Crystal record: LaIr2In2 (I4/mmm)

LaIr2In2 was modelled from LaIr2Ga2 (I4/mmm) by replacing Ga by In.

Our DFT code relaxed the cell in r2SCAN, with our DFT code's soft PAW datasets, plane waves to 500 eV, Gaussian smearing of 0.1 eV. A copy was also relaxed with PBEsol (our DFT code).

Computing times, on virtual CPUs of a shared AMD EPYC server
Method | k-points | One run
r2SCAN (our DFT code) | 9×9×9 | 37 s on 1 CPU
PBEsol (our DFT code) | 9×9×9 | 29 s on 1 CPU
r2SCAN+SOC (our DFT code) | 9×9×9 | 88 s on 1 CPU
HSE06 (our DFT code) | 7×7×7 | 56 s on 4 CPUs
HISS+SOC (our DFT code) | 7×7×7 | 3 min on 16 CPUs
One run is the wall time to compute the 5-atom cell from scratch, at fixed geometry with those k-points, plus any analysis of its bands, orbitals and charges, which differs between methods.

A machine-learned potential finds that this structure, once disturbed, distorts and gains at least 112 meV per atom. The plasma energy is the unscreened one, from the bands' slopes on the Fermi surface, which was sampled on a fine grid of its own, and not on the k-mesh. It is not the plasmon's energy, which is shifted by transitions between bands. Among metals that have been measured, Drude fits to optical data mostly come within 10% of such values for simple and noble metals. They are up to about 40% lower for transition metals and their compounds, and lower still for strongly correlated ones. The mean over directions is a root mean square, and can be far from the value in any one direction: here the values in the basal plane and along c differ by a factor of up to 1.5. Spin-orbit coupling can matter with Ir: in tests on metals with 5d elements, it lowered the plasma energy by 5% typically and 17% at most. The product ρλ of resistivity and mean free path follows from the Fermi surface alone, which was sampled on a fine grid of its own, and not on the k-mesh. It assumes one mean free path λ for all electrons, and gives neither ρ nor λ by itself. The smaller it is, the less resistivity a thin film's or wire's surfaces add. As a guide to real films it is rough: among metals that have been measured, fits to resistivity against thickness match it for some, and are larger for most, at times tenfold. The mean over directions is a harmonic one, and can be far from the value in any one direction: here the values in the basal plane and along c differ by a factor of up to 2.0. Spin-orbit coupling can matter with Ir: in tests on W and Pt, it raised ρλ by 10 to 25%.

Property | Method and value
Formation energy (eV/atom) | r2SCAN gives −0.386, PBEsol gives −0.233
Volume per atom (Å³) | r2SCAN gives 22.22, PBEsol gives 21.62
Drude plasma energy (mean over directions), in eV | r2SCAN gives 4.03, PBEsol gives 4.21
Resistivity times mean free path, ρλ (mean over directions), in 10⁻¹⁶ Ω m² | r2SCAN gives 18.0, PBEsol gives 15.5

It has no band gap in r2SCAN. It has none in HSE06 or HISS+SOC either.

At 0 K, PBEsol finds almost no stiffness against one strain, though PBEsol in the program VASP finds no imaginary vibration at the zone centre.

data_LaIr2In2
_symmetry_space_group_name_H-M 'I4/mmm'
_symmetry_Int_Tables_number 139
_cell_length_a 4.549
_cell_length_b 4.549
_cell_length_c 10.735
_cell_angle_alpha 90
_cell_angle_beta 90
_cell_angle_gamma 90
loop_
_atom_site_label
_atom_site_fract_x
_atom_site_fract_y
_atom_site_fract_z
In1 0 0 0.371
La1 0 0 0
Ir1 0 0.5 0.25